Relaxed structures: Cr3PtAu4

A uniaxial stress strained Cr3PtAu4 along [100]. Positive strain is tensile. Indices refer to the conventional cell of the ordered crystal (P2/m). The atoms and the rest of the lattice relaxed, so that the only stress is the imposed one.

Cr3PtAu4 (P2/m), spin-polarized, relaxed in r2SCAN:
{"group": "P2/m", "cell": {"a": 5.639, "b": 4.081, "c": 11.337, "beta": 92.35}, "sites": [["Au", "1d", 0.5, 0, 0], ["Au", "1g", 0.5, 0, 0.5], ["Au", "2m", 0, 0, 0.25], ["Au", "2n", 0.2397, 0.5, 0.1203], ["Au", "2n", 0.2399, 0.5, 0.6203], ["Cr", "1a", 0, 0, 0], ["Cr", "1c", 0, 0, 0.5], ["Cr", "2n", 0.2573, 0.5, 0.3724], ["Cr", "2n", 0.2577, 0.5, 0.8721], ["Pt", "2m", 0.5, 0, 0.75]]}

Cr3PtAu4 (P2/m), -1.2% uniaxial strain along [100], spin-polarized, relaxed in PBEsol:
{"group": "P2/m", "cell": {"a": 5.528, "b": 3.964, "c": 5.631, "beta": 90.16}, "sites": [["Au", "1c", 0, 0, 0.5], ["Au", "1d", 0.5, 0, 0], ["Au", "2n", 0.2433, 0.5, 0.7569], ["Cr", "1a", 0, 0, 0], ["Cr", "2n", 0.249, 0.5, 0.247], ["Pt", "1g", 0.5, 0, 0.5]]}

Cr3PtAu4 (P2/m), -1.2% uniaxial strain along [100], spin-polarized, relaxed in r2SCAN:
{"group": "P2/m", "cell": {"a": 5.561, "b": 4.12, "c": 5.669, "beta": 92.88}, "sites": [["Au", "1c", 0, 0, 0.5], ["Au", "1d", 0.5, 0, 0], ["Au", "2n", 0.2393, 0.5, 0.2403], ["Cr", "1a", 0, 0, 0], ["Cr", "2n", 0.2582, 0.5, 0.7442], ["Pt", "1g", 0.5, 0, 0.5]]}

Cr3PtAu4 (P2/m), +1.2% uniaxial strain along [100], spin-polarized, relaxed in PBEsol:
{"group": "P2/m", "cell": {"a": 5.632, "b": 3.898, "c": 5.661, "beta": 90.9}, "sites": [["Au", "1c", 0, 0, 0.5], ["Au", "1d", 0.5, 0, 0], ["Au", "2n", 0.2435, 0.5, 0.7566], ["Cr", "1a", 0, 0, 0], ["Cr", "2n", 0.2466, 0.5, 0.2469], ["Pt", "1g", 0.5, 0, 0.5]]}

Cr3PtAu4 (P2/m), +1.2% uniaxial strain along [100], spin-polarized, relaxed in r2SCAN:
{"group": "P2/m", "cell": {"a": 5.668, "b": 4.054, "c": 5.693, "beta": 92.01}, "sites": [["Au", "1c", 0, 0, 0.5], ["Au", "1d", 0.5, 0, 0], ["Au", "2n", 0.2409, 0.5, 0.2402], ["Cr", "1a", 0, 0, 0], ["Cr", "2n", 0.2552, 0.5, 0.7431], ["Pt", "1g", 0.5, 0, 0.5]]}

Cr3PtAu4 (P2/m), +2.4% uniaxial strain along [100], spin-polarized, relaxed in PBEsol:
{"group": "P2/m", "cell": {"a": 5.632, "b": 3.866, "c": 5.728, "beta": 91.12}, "sites": [["Au", "1c", 0, 0, 0.5], ["Au", "1d", 0.5, 0, 0], ["Au", "2n", 0.2435, 0.5, 0.7566], ["Cr", "1a", 0, 0, 0], ["Cr", "2n", 0.2466, 0.5, 0.2459], ["Pt", "1g", 0.5, 0, 0.5]]}

Cr3PtAu4 (P2/m), +2.4% uniaxial strain along [100], spin-polarized, relaxed in r2SCAN:
{"group": "P2/m", "cell": {"a": 5.666, "b": 4.023, "c": 5.759, "beta": 91.62}, "sites": [["Au", "1c", 0, 0, 0.5], ["Au", "1d", 0.5, 0, 0], ["Au", "2n", 0.2411, 0.5, 0.2405], ["Cr", "1a", 0, 0, 0], ["Cr", "2n", 0.2551, 0.5, 0.7438], ["Pt", "1g", 0.5, 0, 0.5]]}

Cr3PtAu4 (P2/m), +2.4% uniaxial strain along [100], other dimensions held, spin-polarized, relaxed in PBEsol:
{"group": "P2/m", "cell": {"a": 5.632, "b": 3.925, "c": 5.741, "beta": 90.65}, "sites": [["Au", "1c", 0, 0, 0.5], ["Au", "1d", 0.5, 0, 0], ["Au", "2n", 0.2433, 0.5, 0.7573], ["Cr", "1a", 0, 0, 0], ["Cr", "2n", 0.2483, 0.5, 0.2479], ["Pt", "1g", 0.5, 0, 0.5]]}

Cr3PtAu4 (P2/m), +2.4% uniaxial strain along [100], other dimensions held, spin-polarized, relaxed in r2SCAN:
{"group": "P2/m", "cell": {"a": 5.669, "b": 4.08, "c": 5.774, "beta": 92.32}, "sites": [["Au", "1c", 0, 0, 0.5], ["Au", "1d", 0.5, 0, 0], ["Au", "2n", 0.2406, 0.5, 0.2398], ["Cr", "1a", 0, 0, 0], ["Cr", "2n", 0.2564, 0.5, 0.7422], ["Pt", "1g", 0.5, 0, 0.5]]}
